Relaxed structures: IrMoO5

Hydrostatic pressure was applied to IrMoO5. The atoms and the lattice relaxed at each pressure.

IrMoO5 (Amm2), relaxed in r2SCAN (VASP):
{"group": "Amm2", "cell": {"a": 3.761, "b": 3.922, "c": 12.39}, "sites": [["Ir", "2a", 0, 0, 0.1521], ["Mo", "2a", 0, 0, 0.8521], ["O", "2a", 0, 0, 0.3179], ["O", "2a", 0, 0, 0.6855], ["O", "2a", 0, 0, 0.9949], ["O", "2b", 0.5, 0, 0.1516], ["O", "2b", 0.5, 0, 0.846]]}

IrMoO5 (Amm2), at 2 GPa, relaxed in r2SCAN (VASP):
{"group": "Amm2", "cell": {"a": 3.753, "b": 3.909, "c": 12.346}, "sites": [["Ir", "2a", 0, 0, 0.1521], ["Mo", "2a", 0, 0, 0.852], ["O", "2a", 0, 0, 0.3183], ["O", "2a", 0, 0, 0.6851], ["O", "2a", 0, 0, 0.995], ["O", "2b", 0.5, 0, 0.1518], ["O", "2b", 0.5, 0, 0.8457]]}

IrMoO5 (Amm2), at 2 GPa, relaxed in PBEsol (VASP):
{"group": "Amm2", "cell": {"a": 3.745, "b": 3.892, "c": 12.301}, "sites": [["Ir", "2a", 0, 0, 0.1517], ["Mo", "2a", 0, 0, 0.8517], ["O", "2a", 0, 0, 0.3178], ["O", "2a", 0, 0, 0.6848], ["O", "2a", 0, 0, 0.9957], ["O", "2b", 0.5, 0, 0.1521], ["O", "2b", 0.5, 0, 0.8461]]}

IrMoO5 (Amm2), at 4 GPa, relaxed in r2SCAN (VASP):
{"group": "Amm2", "cell": {"a": 3.744, "b": 3.896, "c": 12.303}, "sites": [["Ir", "2a", 0, 0, 0.152], ["Mo", "2a", 0, 0, 0.8519], ["O", "2a", 0, 0, 0.3187], ["O", "2a", 0, 0, 0.6847], ["O", "2a", 0, 0, 0.9952], ["O", "2b", 0.5, 0, 0.1521], ["O", "2b", 0.5, 0, 0.8454]]}

IrMoO5 (Amm2), at 4 GPa, relaxed in PBEsol (VASP):
{"group": "Amm2", "cell": {"a": 3.736, "b": 3.88, "c": 12.259}, "sites": [["Ir", "2a", 0, 0, 0.1517], ["Mo", "2a", 0, 0, 0.8516], ["O", "2a", 0, 0, 0.3183], ["O", "2a", 0, 0, 0.6844], ["O", "2a", 0, 0, 0.9958], ["O", "2b", 0.5, 0, 0.1524], ["O", "2b", 0.5, 0, 0.8458]]}

IrMoO5 (Amm2), at 6 GPa, relaxed in r2SCAN (VASP):
{"group": "Amm2", "cell": {"a": 3.736, "b": 3.885, "c": 12.262}, "sites": [["Ir", "2a", 0, 0, 0.152], ["Mo", "2a", 0, 0, 0.8518], ["O", "2a", 0, 0, 0.3192], ["O", "2a", 0, 0, 0.6843], ["O", "2a", 0, 0, 0.9953], ["O", "2b", 0.5, 0, 0.1523], ["O", "2b", 0.5, 0, 0.8452]]}

IrMoO5 (Amm2), at 6 GPa, relaxed in PBEsol (VASP):
{"group": "Amm2", "cell": {"a": 3.728, "b": 3.869, "c": 12.218}, "sites": [["Ir", "2a", 0, 0, 0.1517], ["Mo", "2a", 0, 0, 0.8514], ["O", "2a", 0, 0, 0.3187], ["O", "2a", 0, 0, 0.684], ["O", "2a", 0, 0, 0.9959], ["O", "2b", 0.5, 0, 0.1528], ["O", "2b", 0.5, 0, 0.8456]]}

IrMoO5 (Amm2), at 8 GPa, relaxed in r2SCAN (VASP):
{"group": "Amm2", "cell": {"a": 3.728, "b": 3.874, "c": 12.221}, "sites": [["Ir", "2a", 0, 0, 0.1519], ["Mo", "2a", 0, 0, 0.8517], ["O", "2a", 0, 0, 0.3196], ["O", "2a", 0, 0, 0.6839], ["O", "2a", 0, 0, 0.9954], ["O", "2b", 0.5, 0, 0.1526], ["O", "2b", 0.5, 0, 0.8449]]}

IrMoO5 (Amm2), at 8 GPa, relaxed in PBEsol (VASP):
{"group": "Amm2", "cell": {"a": 3.721, "b": 3.858, "c": 12.178}, "sites": [["Ir", "2a", 0, 0, 0.1517], ["Mo", "2a", 0, 0, 0.8513], ["O", "2a", 0, 0, 0.3191], ["O", "2a", 0, 0, 0.6836], ["O", "2a", 0, 0, 0.996], ["O", "2b", 0.5, 0, 0.1531], ["O", "2b", 0.5, 0, 0.8452]]}
